Relaxed structures: In2Ga2SnO8

In In2Ga2SnO8, every In atom was replaced by Al or Sc. Each began in the structure of In2Ga2SnO8, and the atoms and the lattice relaxed within its symmetry.

In2Ga2SnO8 (C2/m), relaxed in PBEsol (VASP):
{"group": "C2/m", "cell": {"a": 11.658, "b": 3.173, "c": 10.214, "beta": 122.85}, "sites": [["Ga", "4i", 0.2435, 0, 0.6225], ["In", "4i", 0.0424, 0.5, 0.7352], ["O", "4i", 0.0996, 0.5, 0.9683], ["O", "4i", 0.1238, 0, 0.2442], ["O", "4i", 0.1392, 0, 0.7102], ["O", "4i", 0.1496, 0.5, 0.48], ["Sn", "2a", 0, 0, 0]]}

Al2Ga2SnO8 (C2/m), relaxed in r2SCAN (VASP):
{"group": "C2/m", "cell": {"a": 11.967, "b": 3.06, "c": 9.48, "beta": 123.13}, "sites": [["Al", "4i", 0.0339, 0.5, 0.7059], ["Ga", "4i", 0.2346, 0, 0.6317], ["O", "4i", 0.0579, 0.5, 0.9071], ["O", "4i", 0.0953, 0, 0.6823], ["O", "4i", 0.1415, 0.5, 0.456], ["O", "4i", 0.1777, 0, 0.2252], ["Sn", "2a", 0, 0, 0]]}

Al2Ga2SnO8 (C2/m), relaxed in PBEsol (VASP):
{"group": "C2/m", "cell": {"a": 11.973, "b": 3.069, "c": 9.483, "beta": 123.03}, "sites": [["Al", "4i", 0.0335, 0.5, 0.7052], ["Ga", "4i", 0.2351, 0, 0.6324], ["O", "4i", 0.0589, 0.5, 0.908], ["O", "4i", 0.0956, 0, 0.6823], ["O", "4i", 0.1422, 0.5, 0.4571], ["O", "4i", 0.1777, 0, 0.2255], ["Sn", "2a", 0, 0, 0]]}

Sc2Ga2SnO8 (C2/m), relaxed in PBEsol (VASP):
{"group": "C2/m", "cell": {"a": 11.233, "b": 3.109, "c": 10.209, "beta": 121.71}, "sites": [["Ga", "4i", 0.2385, 0, 0.619], ["O", "4i", 0.1034, 0.5, 0.9677], ["O", "4i", 0.1156, 0, 0.2456], ["O", "4i", 0.1334, 0, 0.7126], ["O", "4i", 0.1454, 0.5, 0.4808], ["Sc", "4i", 0.0381, 0.5, 0.7374], ["Sn", "2a", 0, 0, 0]]}
